Trigonal AgGaAsI from first principles

This crystal was built from AgInAsI (P3m1; itself made from CrTe by substitution) by replacing In by Ga.

Method
Structure relaxed by PBE+D3(BJ) in the program VASP.

Computing times, on virtual CPUs of a shared server
Method | k-points | One run
PBE+D3(BJ) (VASP) | 11×11×5 | 95 s on 1 CPU
One run is the wall time to compute the 4-atom cell from scratch, at fixed geometry with those k-points, plus any analysis of its bands, orbitals and charges, which differs between methods.

A machine-learned potential finds that this structure, once disturbed, distorts and gains at least 121 meV per atom. The density of states is a broadened average over interpolated bands, and can be 20% or more from the value at the Fermi level itself. The formation energy's elemental references include the I2 molecule.

Structure
data_AgGaAsI
_symmetry_space_group_name_H-M 'P3m1'
_symmetry_Int_Tables_number 156
_cell_length_a 3.983
_cell_length_b 3.983
_cell_length_c 7.09
_cell_angle_alpha 90
_cell_angle_beta 90
_cell_angle_gamma 120
loop_
_atom_site_label
_atom_site_fract_x
_atom_site_fract_y
_atom_site_fract_z
As1 0.3333 0.6667 0.7139
Ag1 0 0 0.977
Ga1 0 0 0.5788
I1 0.6667 0.3333 0.2303

Stability
At 0 K, local-orbital LDA in the program CP2K finds it unstable, with imaginary vibration at the zone centre (down to 28i cm⁻¹).

Properties
Property | PBE+D3(BJ)
Formation energy (eV/atom) | −0.149
Volume per atom (Å³) | 24.35
Density of states at E_F (states/eV per atom) | 0.14

It has no band gap in PBE+D3(BJ).